Relaxed structures: In2CdSnO4

One point defect at a time was put into In2CdSnO4: Sn-on-Cd antisite; In-on-Sn antisite. The perfect cell has 32 atoms. Its lattice was held, and the atoms relaxed.

In2CdSnO4 (Pmm2), relaxed in PBEsol (VASP):
{"group": "Pmm2", "cell": {"a": 3.57, "b": 7.642, "c": 4.728}, "sites": [["Cd", "1a", 0, 0, 0.6728], ["In", "2h", 0.5, 0.2606, 0.2065], ["O", "1c", 0.5, 0, 0.388], ["O", "1d", 0.5, 0.5, 0.9507], ["O", "2g", 0, 0.236, 0.9389], ["Sn", "1b", 0, 0.5, 0.6977]]}

A neutral Sn-on-Cd antisite in In2CdSnO4 (Pmm2), 32-atom cell, relaxed in PBEsol (VASP):
{"group": "Fmm2", "cell": {"a": 14.279, "b": 15.283, "c": 9.456}, "sites": [["Cd", "4a", 0, 0, 0.6733], ["Cd", "8d", 0.2483, 0, 0.6547], ["In", "16e", 0.1213, 0.1373, 0.391], ["In", "16e", 0.125, 0.1302, 0.8987], ["O", "8c", 0, 0.0978, 0.0268], ["O", "8c", 0, 0.1131, 0.532], ["O", "8d", 0.1177, 0, 0.2887], ["O", "8d", 0.1303, 0, 0.8052], ["O", "16e", 0.1178, 0.2467, 0.0352], ["O", "16e", 0.2465, 0.1206, 0.5253], ["Sn", "4a", 0, 0, 0.1651], ["Sn", "8b", 0.25, 0.25, 0.1515], ["Sn", "8c", 0, 0.2307, 0.6715]]}

A neutral In-on-Sn antisite in In2CdSnO4 (Pmm2), 32-atom cell, relaxed in PBEsol (VASP):
{"group": "Fmm2", "cell": {"a": 14.279, "b": 15.283, "c": 9.456}, "sites": [["Cd", "8b", 0.25, 0.25, 0.4133], ["Cd", "8c", 0, 0.2486, 0.9149], ["In", "4a", 0, 0, 0.4077], ["In", "16e", 0.1232, 0.1189, 0.643], ["In", "16e", 0.125, 0.1206, 0.1528], ["O", "8c", 0, 0.1315, 0.7811], ["O", "8c", 0, 0.1358, 0.2796], ["O", "8d", 0.1249, 0, 0.7746], ["O", "8d", 0.1278, 0, 0.2725], ["O", "16e", 0.1255, 0.2481, 0.056], ["O", "16e", 0.2479, 0.1329, 0.7791], ["Sn", "4a", 0, 0, 0.8987], ["Sn", "8d", 0.2492, 0, 0.899]]}
